Relaxed structures: LaBiAl2O6

In LaBiAl2O6, every Al atom was replaced by Sc, Fe or Ga. Each began in the structure of LaBiAl2O6, and the atoms and the lattice relaxed within its symmetry.

LaBiAl2O6 (R3), relaxed in SG4 (VASP):
{"group": "R3", "cell": {"a": 5.35, "c": 13.061}, "sites": [["Al", "3a", 0, 0, 0.2828], ["Al", "3a", 0, 0, 0.785], ["Bi", "3a", 0, 0, 0.5177], ["La", "3a", 0, 0, 0.0318], ["O", "9b", 0.0004, 0.5463, 0.5362], ["O", "9b", 0.0084, 0.4633, 0.0401]]}

LaBiAl2O6 (R3), relaxed in LDA (VASP):
{"group": "R3", "cell": {"a": 5.315, "c": 12.96}, "sites": [["Al", "3a", 0, 0, 0.283], ["Al", "3a", 0, 0, 0.7848], ["Bi", "3a", 0, 0, 0.5191], ["La", "3a", 0, 0, 0.032], ["O", "9b", 0.0003, 0.5459, 0.536], ["O", "9b", 0.0081, 0.4643, 0.0398]]}

LaBiAl2O6 (R3), relaxed in CAM-B3LYP+SOC (our DFT code):
{"group": "R3", "cell": {"a": 5.378, "c": 13.198}, "sites": [["Al", "3a", 0, 0, 0.2797], ["Al", "3a", 0, 0, 0.7867], ["Bi", "3a", 0, 0, 0.5083], ["La", "3a", 0, 0, 0.0284], ["O", "9b", 0.0007, 0.5395, 0.5375], ["O", "9b", 0.0125, 0.471, 0.0435]]}

LaBiSc2O6 (R3), relaxed in HSE06 (our DFT code):
{"group": "R3", "cell": {"a": 5.734, "c": 14.266}, "sites": [["Bi", "3a", 0, 0, 0.5029], ["La", "3a", 0, 0, 0.9873], ["O", "9b", 0.0893, 0.7413, 0.7901], ["O", "9b", 0.09, 0.3592, 0.2849], ["Sc", "3a", 0, 0, 0.2155], ["Sc", "3a", 0, 0, 0.7231]]}

LaBiSc2O6 (R3), relaxed in r2SCAN (our DFT code):
{"group": "R3", "cell": {"a": 5.746, "c": 14.212}, "sites": [["Bi", "3a", 0, 0, 0.5006], ["La", "3a", 0, 0, 0.9848], ["O", "9b", 0.0875, 0.7406, 0.7908], ["O", "9b", 0.0905, 0.358, 0.2857], ["Sc", "3a", 0, 0, 0.2161], ["Sc", "3a", 0, 0, 0.7228]]}

LaBiSc2O6 (R3), relaxed in LDA (VASP):
{"group": "R3", "cell": {"a": 5.679, "c": 13.939}, "sites": [["Bi", "3a", 0, 0, 0.497], ["La", "3a", 0, 0, 0.9841], ["O", "9b", 0.0861, 0.738, 0.7908], ["O", "9b", 0.0888, 0.357, 0.2868], ["Sc", "3a", 0, 0, 0.2178], ["Sc", "3a", 0, 0, 0.7222]]}

LaBiSc2O6 (R3), relaxed in r2SCAN+D3(BJ)-ATM (our DFT code):
{"group": "R3", "cell": {"a": 5.735, "c": 14.135}, "sites": [["Bi", "3a", 0, 0, 0.5005], ["La", "3a", 0, 0, 0.0163], ["O", "9b", 0.0131, 0.5931, 0.5421], ["O", "9b", 0.0245, 0.4237, 0.0473], ["Sc", "3a", 0, 0, 0.2774], ["Sc", "3a", 0, 0, 0.7836]]}

LaBiSc2O6 (R3), relaxed in CAM-B3LYP+SOC (our DFT code):
{"group": "R3", "cell": {"a": 5.755, "c": 14.357}, "sites": [["Bi", "3a", 0, 0, 0.5057], ["La", "3a", 0, 0, 0.9885], ["O", "9b", 0.0925, 0.3604, 0.2839], ["O", "9b", 0.094, 0.7461, 0.7897], ["Sc", "3a", 0, 0, 0.2145], ["Sc", "3a", 0, 0, 0.7242]]}

LaBiGa2O6 (R3), relaxed in HSE06 (our DFT code):
{"group": "R3", "cell": {"a": 5.522, "c": 13.468}, "sites": [["Bi", "3a", 0, 0, 0.5075], ["Ga", "3a", 0, 0, 0.2788], ["Ga", "3a", 0, 0, 0.7846], ["La", "3a", 0, 0, 0.026], ["O", "9b", 0.0037, 0.5684, 0.5382], ["O", "9b", 0.0173, 0.4454, 0.0449]]}

LaBiGa2O6 (R3), relaxed in PBEsol (our DFT code):
{"group": "R3", "cell": {"a": 5.521, "c": 13.397}, "sites": [["Bi", "3a", 0, 0, 0.5112], ["Ga", "3a", 0, 0, 0.2798], ["Ga", "3a", 0, 0, 0.7838], ["La", "3a", 0, 0, 0.0281], ["O", "9b", 0.0036, 0.5707, 0.5376], ["O", "9b", 0.0158, 0.4426, 0.0435]]}

LaBiGa2O6 (R3), relaxed in r2SCAN (our DFT code):
{"group": "R3", "cell": {"a": 5.527, "c": 13.46}, "sites": [["Bi", "3a", 0, 0, 0.5094], ["Ga", "3a", 0, 0, 0.2795], ["Ga", "3a", 0, 0, 0.7845], ["La", "3a", 0, 0, 0.0279], ["O", "9b", 0.0027, 0.5671, 0.5375], ["O", "9b", 0.0162, 0.4471, 0.0441]]}

LaBiGa2O6 (R3), relaxed in SG4 (VASP):
{"group": "R3", "cell": {"a": 5.52, "c": 13.388}, "sites": [["Bi", "3a", 0, 0, 0.5117], ["Ga", "3a", 0, 0, 0.2799], ["Ga", "3a", 0, 0, 0.7838], ["La", "3a", 0, 0, 0.0284], ["O", "9b", 0.0035, 0.5705, 0.5375], ["O", "9b", 0.0156, 0.442, 0.0433]]}

LaBiGa2O6 (R3), relaxed in LDA (VASP):
{"group": "R3", "cell": {"a": 5.475, "c": 13.248}, "sites": [["Bi", "3a", 0, 0, 0.5132], ["Ga", "3a", 0, 0, 0.2803], ["Ga", "3a", 0, 0, 0.7836], ["La", "3a", 0, 0, 0.0293], ["O", "9b", 0.0029, 0.5687, 0.537], ["O", "9b", 0.0153, 0.4442, 0.0429]]}

LaBiGa2O6 (R3), relaxed in r2SCAN+D3(BJ)-ATM (our DFT code):
{"group": "R3", "cell": {"a": 5.515, "c": 13.416}, "sites": [["Bi", "3a", 0, 0, 0.5102], ["Ga", "3a", 0, 0, 0.2797], ["Ga", "3a", 0, 0, 0.7844], ["La", "3a", 0, 0, 0.0285], ["O", "9b", 0.0025, 0.567, 0.5373], ["O", "9b", 0.0159, 0.4472, 0.0438]]}

LaBiGa2O6 (R3), relaxed in CAM-B3LYP+SOC (our DFT code):
{"group": "R3", "cell": {"a": 5.536, "c": 13.535}, "sites": [["Bi", "3a", 0, 0, 0.5047], ["Ga", "3a", 0, 0, 0.2772], ["Ga", "3a", 0, 0, 0.785], ["La", "3a", 0, 0, 0.0242], ["O", "9b", 0.0042, 0.5654, 0.5389], ["O", "9b", 0.0182, 0.4485, 0.0461]]}

LaBiSc2O6 (R3), held on the lattice of LaBiAl2O6, relaxed in HSE06 (our DFT code):
{"group": "R3", "cell": {"a": 5.36, "c": 13.127}, "sites": [["Bi", "3a", 0, 0, 0.5157], ["La", "3a", 0, 0, 0.0271], ["O", "9b", 0.0106, 0.5922, 0.5382], ["O", "9b", 0.0216, 0.4284, 0.0433], ["Sc", "3a", 0, 0, 0.2789], ["Sc", "3a", 0, 0, 0.7799]]}

LaBiSc2O6 (R3), held on the lattice of LaBiAl2O6, relaxed in PBEsol (our DFT code):
{"group": "R3", "cell": {"a": 5.359, "c": 13.084}, "sites": [["Bi", "3a", 0, 0, 0.5179], ["La", "3a", 0, 0, 0.0273], ["O", "9b", 0.0123, 0.593, 0.5386], ["O", "9b", 0.0206, 0.4276, 0.0425], ["Sc", "3a", 0, 0, 0.2785], ["Sc", "3a", 0, 0, 0.7791]]}

LaBiSc2O6 (R3), held on the lattice of LaBiAl2O6, relaxed in r2SCAN (our DFT code):
{"group": "R3", "cell": {"a": 5.371, "c": 13.154}, "sites": [["Bi", "3a", 0, 0, 0.5168], ["La", "3a", 0, 0, 0.0279], ["O", "9b", 0.0104, 0.5923, 0.5381], ["O", "9b", 0.0207, 0.4289, 0.0428], ["Sc", "3a", 0, 0, 0.2789], ["Sc", "3a", 0, 0, 0.7799]]}

LaBiSc2O6 (R3), held on the lattice of LaBiAl2O6, relaxed in LDA (VASP):
{"group": "R3", "cell": {"a": 5.315, "c": 12.961}, "sites": [["Bi", "3a", 0, 0, 0.5186], ["La", "3a", 0, 0, 0.0272], ["O", "9b", 0.0142, 0.5917, 0.5388], ["O", "9b", 0.023, 0.4291, 0.0429], ["Sc", "3a", 0, 0, 0.2776], ["Sc", "3a", 0, 0, 0.7778]]}

LaBiSc2O6 (R3), held on the lattice of LaBiAl2O6, relaxed in r2SCAN+D3(BJ)-ATM (our DFT code):
{"group": "R3", "cell": {"a": 5.358, "c": 13.116}, "sites": [["Bi", "3a", 0, 0, 0.5173], ["La", "3a", 0, 0, 0.0281], ["O", "9b", 0.0106, 0.5923, 0.538], ["O", "9b", 0.0208, 0.4291, 0.0427], ["Sc", "3a", 0, 0, 0.2788], ["Sc", "3a", 0, 0, 0.7797]]}

LaBiSc2O6 (R3), held on the lattice of LaBiAl2O6, relaxed in CAM-B3LYP+SOC (our DFT code):
{"group": "R3", "cell": {"a": 5.378, "c": 13.196}, "sites": [["Bi", "3a", 0, 0, 0.5144], ["La", "3a", 0, 0, 0.0269], ["O", "9b", 0.0095, 0.5914, 0.5381], ["O", "9b", 0.0217, 0.4295, 0.0437], ["Sc", "3a", 0, 0, 0.279], ["Sc", "3a", 0, 0, 0.7805]]}
